Relaxed structures: AsS

Shear strain was applied to AsS between [010] and [001]. The strain is the decrease of the right angle between them, in hundredths of a radian. Only the atoms relaxed in the strained cells.

AsS (P21/c), relaxed in r2SCAN+D3(BJ) (VASP):
{"group": "P2_1/c", "cell": {"a": 6.593, "b": 13.528, "c": 9.753, "beta": 113.54}, "sites": [["As", "4e", 0.1415, 0.6268, 0.8207], ["As", "4e", 0.326, 0.6626, 0.5385], ["As", "4e", 0.3563, 0.0216, 0.1193], ["As", "4e", 0.4321, 0.1383, 0.5761], ["S", "4e", 0.0563, 0.7113, 0.6073], ["S", "4e", 0.097, 0.0234, 0.2132], ["S", "4e", 0.3583, 0.5073, 0.1574], ["S", "4e", 0.4001, 0.2264, 0.7611]]}

AsS (P21/c), relaxed in rev-vdW-DF2 (VASP):
{"group": "P2_1/c", "cell": {"a": 6.545, "b": 13.468, "c": 9.652, "beta": 113.59}, "sites": [["As", "4e", 0.134, 0.6278, 0.8235], ["As", "4e", 0.3263, 0.6626, 0.5355], ["As", "4e", 0.3516, 0.025, 0.1164], ["As", "4e", 0.4317, 0.1375, 0.5687], ["S", "4e", 0.0497, 0.7138, 0.6044], ["S", "4e", 0.0857, 0.0256, 0.2122], ["S", "4e", 0.3565, 0.5109, 0.1534], ["S", "4e", 0.3948, 0.2272, 0.7578]]}

AsS (P21/c), +1.8% shear strain between [010] and [001], relaxed in r2SCAN+D3(BJ) (VASP):
{"group": "P-1", "cell": {"a": 6.587, "b": 9.346, "c": 13.532, "alpha": 90.79, "beta": 90.41, "gamma": 106.85}, "sites": [["As", "2i", 0.1449, 0.576, 0.8618], ["As", "2i", 0.1796, 0.322, 0.1268], ["As", "2i", 0.2132, 0.5383, 0.3363], ["As", "2i", 0.2393, 0.8832, 0.0221], ["As", "2i", 0.2657, 0.6222, 0.5206], ["As", "2i", 0.2859, 0.9608, 0.8381], ["As", "2i", 0.3173, 0.1803, 0.6262], ["As", "2i", 0.3607, 0.924, 0.3611], ["S", "2i", 0.0542, 0.11, 0.2108], ["S", "2i", 0.114, 0.2118, 0.9762], ["S", "2i", 0.1415, 0.7379, 0.2722], ["S", "2i", 0.2051, 0.8455, 0.506], ["S", "2i", 0.3023, 0.66, 0.0077], ["S", "2i", 0.3592, 0.7596, 0.774], ["S", "2i", 0.3804, 0.2851, 0.4763], ["S", "2i", 0.4481, 0.3951, 0.7111]]}

AsS (P21/c), +1.8% shear strain between [010] and [001], relaxed in rev-vdW-DF2 (VASP):
{"group": "P-1", "cell": {"a": 6.545, "b": 9.242, "c": 13.463, "alpha": 90.78, "beta": 90.41, "gamma": 106.86}, "sites": [["As", "2i", 0.1377, 0.5682, 0.8628], ["As", "2i", 0.1899, 0.3249, 0.1276], ["As", "2i", 0.2107, 0.5357, 0.3359], ["As", "2i", 0.2377, 0.8863, 0.0255], ["As", "2i", 0.2672, 0.619, 0.5239], ["As", "2i", 0.2885, 0.9635, 0.8378], ["As", "2i", 0.3068, 0.1776, 0.6269], ["As", "2i", 0.3686, 0.9319, 0.3619], ["S", "2i", 0.0583, 0.1074, 0.2135], ["S", "2i", 0.124, 0.2105, 0.9739], ["S", "2i", 0.1403, 0.7419, 0.2711], ["S", "2i", 0.2072, 0.8494, 0.5093], ["S", "2i", 0.2999, 0.6558, 0.0114], ["S", "2i", 0.3605, 0.7557, 0.773], ["S", "2i", 0.3707, 0.2866, 0.4739], ["S", "2i", 0.4439, 0.3978, 0.7138]]}

AsS (P21/c), +3.6% shear strain between [010] and [001], relaxed in r2SCAN+D3(BJ) (VASP):
{"group": "P-1", "cell": {"a": 6.587, "b": 9.346, "c": 13.534, "alpha": 91.57, "beta": 90.82, "gamma": 106.84}, "sites": [["As", "2i", 0.1488, 0.5764, 0.8623], ["As", "2i", 0.1775, 0.3232, 0.127], ["As", "2i", 0.2123, 0.5374, 0.3356], ["As", "2i", 0.2419, 0.8862, 0.023], ["As", "2i", 0.2679, 0.6246, 0.5201], ["As", "2i", 0.2857, 0.9606, 0.839], ["As", "2i", 0.3164, 0.1816, 0.6258], ["As", "2i", 0.3626, 0.9236, 0.3608], ["S", "2i", 0.0551, 0.1127, 0.2106], ["S", "2i", 0.111, 0.2103, 0.9761], ["S", "2i", 0.1408, 0.7361, 0.2715], ["S", "2i", 0.208, 0.8477, 0.5053], ["S", "2i", 0.3067, 0.6633, 0.0088], ["S", "2i", 0.3604, 0.759, 0.7751], ["S", "2i", 0.378, 0.2837, 0.4761], ["S", "2i", 0.4498, 0.3978, 0.7112]]}

AsS (P21/c), +3.6% shear strain between [010] and [001], relaxed in rev-vdW-DF2 (VASP):
{"group": "P-1", "cell": {"a": 6.545, "b": 9.243, "c": 13.464, "alpha": 91.57, "beta": 90.82, "gamma": 106.86}, "sites": [["As", "2i", 0.1416, 0.5685, 0.8633], ["As", "2i", 0.1878, 0.3261, 0.128], ["As", "2i", 0.2099, 0.5349, 0.3352], ["As", "2i", 0.2402, 0.8891, 0.0264], ["As", "2i", 0.2695, 0.6213, 0.5233], ["As", "2i", 0.2885, 0.9633, 0.8389], ["As", "2i", 0.3058, 0.1788, 0.6265], ["As", "2i", 0.3706, 0.9315, 0.3617], ["S", "2i", 0.0591, 0.11, 0.2133], ["S", "2i", 0.1211, 0.2092, 0.9739], ["S", "2i", 0.1396, 0.7402, 0.2705], ["S", "2i", 0.2101, 0.8515, 0.5086], ["S", "2i", 0.304, 0.6588, 0.0126], ["S", "2i", 0.3616, 0.7549, 0.774], ["S", "2i", 0.3682, 0.2851, 0.4737], ["S", "2i", 0.4456, 0.4004, 0.7139]]}

AsS (P21/c), +5.4% shear strain between [010] and [001], relaxed in r2SCAN+D3(BJ) (VASP):
{"group": "P-1", "cell": {"a": 6.588, "b": 9.347, "c": 13.536, "alpha": 92.36, "beta": 91.24, "gamma": 106.83}, "sites": [["As", "2i", 0.1521, 0.5768, 0.8628], ["As", "2i", 0.1757, 0.3244, 0.1271], ["As", "2i", 0.2118, 0.5366, 0.3349], ["As", "2i", 0.2445, 0.8892, 0.024], ["As", "2i", 0.2701, 0.6269, 0.5195], ["As", "2i", 0.2851, 0.9603, 0.84], ["As", "2i", 0.3152, 0.1828, 0.6252], ["As", "2i", 0.3648, 0.9232, 0.3606], ["S", "2i", 0.0565, 0.1154, 0.2103], ["S", "2i", 0.1081, 0.2088, 0.9758], ["S", "2i", 0.1407, 0.7344, 0.2707], ["S", "2i", 0.2109, 0.8498, 0.5045], ["S", "2i", 0.3109, 0.6666, 0.0098], ["S", "2i", 0.361, 0.7582, 0.776], ["S", "2i", 0.3756, 0.2822, 0.4758], ["S", "2i", 0.451, 0.4004, 0.7112]]}

AsS (P21/c), +5.4% shear strain between [010] and [001], relaxed in rev-vdW-DF2 (VASP):
{"group": "P-1", "cell": {"a": 6.545, "b": 9.244, "c": 13.467, "alpha": 92.35, "beta": 91.24, "gamma": 106.85}, "sites": [["As", "2i", 0.1455, 0.5689, 0.8638], ["As", "2i", 0.1858, 0.3274, 0.128], ["As", "2i", 0.2093, 0.534, 0.3344], ["As", "2i", 0.2431, 0.8922, 0.0273], ["As", "2i", 0.2718, 0.6235, 0.5228], ["As", "2i", 0.288, 0.963, 0.8397], ["As", "2i", 0.3046, 0.1801, 0.6259], ["As", "2i", 0.3728, 0.931, 0.3614], ["S", "2i", 0.0605, 0.1128, 0.213], ["S", "2i", 0.1178, 0.2076, 0.9735], ["S", "2i", 0.1393, 0.7383, 0.2697], ["S", "2i", 0.2128, 0.8534, 0.5077], ["S", "2i", 0.3086, 0.6622, 0.0136], ["S", "2i", 0.3622, 0.7541, 0.7748], ["S", "2i", 0.3659, 0.2837, 0.4734], ["S", "2i", 0.4467, 0.403, 0.7139]]}
